Relaxed structures: NbGeSb

Films of NbGeSb with (100) faces were cut to different thicknesses. Each has the bulk's composition, and bare surfaces. Indices refer to the conventional cell of the ordered crystal (P4/nmm). The in-plane lattice was held at the bulk's, and all atoms relaxed.

The (100) surface of NbGeSb (P4/nmm), 3.7 Å film, relaxed in PBEsol (Quantum ESPRESSO):
6
Lattice="3.6985 0 0 0 8.1912 0 0 0 14.8469" pbc="T T F"
Ge 0 0.077 6.49
Sb 1.849 4.864 6.479
Nb 1.849 1.983 6.792
Nb 0 6.208 8.055
Sb 0 3.327 8.368
Ge 1.849 8.114 8.357

The (100) surface of NbGeSb (P4/nmm), 5.5 Å film, relaxed in PBEsol (Quantum ESPRESSO):
9
Lattice="3.6985 0 0 0 8.1912 0 0 0 16.6938" pbc="T T F"
Ge 0 0.119 6.493
Sb 1.849 4.93 6.512
Nb 1.849 2.005 6.623
Sb 0 3.18 8.347
Nb 0 6.143 8.347
Ge 1.849 8.18 8.347
Nb 1.849 2.005 10.071
Ge 0 0.119 10.201
Sb 1.849 4.93 10.181

The (100) surface of NbGeSb (P4/nmm), 7.4 Å film, relaxed in PBEsol (Quantum ESPRESSO):
12
Lattice="3.6985 0 0 0 8.1912 0 0 0 18.5406" pbc="T T F"
Ge 0 0.071 6.5
Sb 1.849 4.91 6.485
Nb 1.849 1.985 6.659
Sb 0 3.209 8.321
Nb 0 6.153 8.327
Ge 1.849 8.169 8.331
Ge 0 0.022 10.21
Nb 1.849 2.038 10.214
Sb 1.849 4.982 10.22
Nb 0 6.206 11.882
Ge 1.849 8.121 12.04
Sb 0 3.281 12.056

The (100) surface of NbGeSb (P4/nmm), 9.2 Å film, relaxed in PBEsol (Quantum ESPRESSO):
15
Lattice="3.6985 0 0 0 8.1912 0 0 0 20.3875" pbc="T T F"
Ge 0 0.074 6.478
Sb 1.849 4.929 6.494
Nb 1.849 1.996 6.666
Sb 0 3.213 8.323
Nb 0 6.164 8.34
Ge 1.849 8.183 8.315
Ge 0 0.025 10.194
Nb 1.849 2.017 10.194
Sb 1.849 5.027 10.194
Nb 0 6.164 12.047
Sb 0 3.213 12.065
Ge 1.849 8.183 12.073
Nb 1.849 1.996 13.721
Ge 0 0.074 13.91
Sb 1.849 4.929 13.894
